AgZrPO5 (C2/c)

The starting structure is a calculated one from the Alexandria database (agm005065258).

The geometry is from r2SCAN (our DFT code, 500 eV cutoff) under symmetry constraints. Single-point runs followed with the hybrid HSE06 (VASP). Values from PBEsol (our DFT code) and the machine-learned potential SevenNet-l3i5 follow a separate relaxation.

Computing times, on virtual CPUs of a shared AMD EPYC server
Method | k-points | One run
r2SCAN (our DFT code) | 5×5×4 | 70 s on 1 CPU
PBEsol (our DFT code) | 5×5×4 | 43 s on 1 CPU
r2SCAN+D3(BJ) (our DFT code) | 5×5×4 | 64 s on 2 CPUs
RS-DDH (our DFT code) | 3×3×2 | 64 s on 1 CPU
HSE06 (VASP) | 3×3×2 | not given
HSE06+BSE (VASP) | 4×4×3 | not given
SevenNet-l3i5 | n/a | under 1 s on 1 CPU
One run is the wall time to compute the 16-atom cell from scratch, at fixed geometry with those k-points, plus any analysis of its bands, orbitals and charges, which differs between methods. One run of RS-DDH (our DFT code) leaves out the run for its permittivity. Semilocal runs correct the energies, forces and stresses of HSE06 (VASP) for a coarse k-mesh, and a single run's time leaves them out. The time of a method with +BSE in its name includes its semilocal bands and screening, but not the run whose gap it borrows.

The formation energy's elemental references include orthorhombic P. The HSE06 k-mesh is coarse, which can put its gap about 0.05 eV off.

data_AgZrPO5
_symmetry_space_group_name_H-M 'C2/c'
_symmetry_Int_Tables_number 15
_cell_length_a 7.148
_cell_length_b 8.741
_cell_length_c 7.64
_cell_angle_alpha 90
_cell_angle_beta 116.9
_cell_angle_gamma 90
loop_
_atom_site_label
_atom_site_fract_x
_atom_site_fract_y
_atom_site_fract_z
O1 0 0.0749 0.75
O2 0.0736 0.224 0.1282
O3 0.1792 0.4315 0.3864
P1 0 0.3251 0.25
Zr1 0 0 0
Ag1 0 0.6736 0.25

Zr has 6 O at 2.02 to 2.15 Å; Ag has 3 O at 2.20 to 2.45 Å; P has 4 O at 1.54 Å.

At 0 K, r2SCAN finds no imaginary vibration at the zone centre, though PBEsol finds it unstable, with imaginary vibration at the zone centre (down to 26i cm⁻¹).

Band gap (eV): r2SCAN gives 3.45, HSE06 gives 4.70, PBEsol gives 2.93
Formation energy (eV/atom): r2SCAN gives −2.521, PBEsol gives −2.336, SevenNet-l3i5 gives −2.281
Volume per atom (Å³): r2SCAN gives 13.30, PBEsol gives 13.36, SevenNet-l3i5 gives 13.85
Mean static permittivity: r2SCAN gives 20.4
Bulk modulus (GPa): SevenNet-l3i5 gives 89
Harmonic-mean electron mass (m_e): r2SCAN gives 0.550, PBEsol gives 0.549
Long-wavelength refractive index: r2SCAN gives 1.91, PBEsol gives 2.00

In r2SCAN the valence edge is mainly Ag d and O p. Excitons were added by the Bethe-Salpeter equation (HSE06+BSE, in VASP), on r2SCAN bands moved rigidly to the gap of HSE06. In tests, such excitons' binding energies lay 10 to 90% above those of published calculations. The ions are held still. In a polar crystal their screening weakens the real binding, at times severalfold if it is well under 1 eV. The equation's k-mesh and limited bands can put its refractive index 5% off, or 10% near the absorption edge. HSE06's gap is often 1 to 3 eV too narrow in a wide-gap crystal, and about 1 eV in a thin film, which puts the excitons too low by as much, and an index up to 15% too high. In HSE06+BSE, the lowest direct exciton's binding energy is 0.93 eV, the lowest bright exciton's energy is 3.77 eV and the mean refractive index at 589 nm is 1.96. The binding energy counts from the smallest direct gap, and that exciton is bright.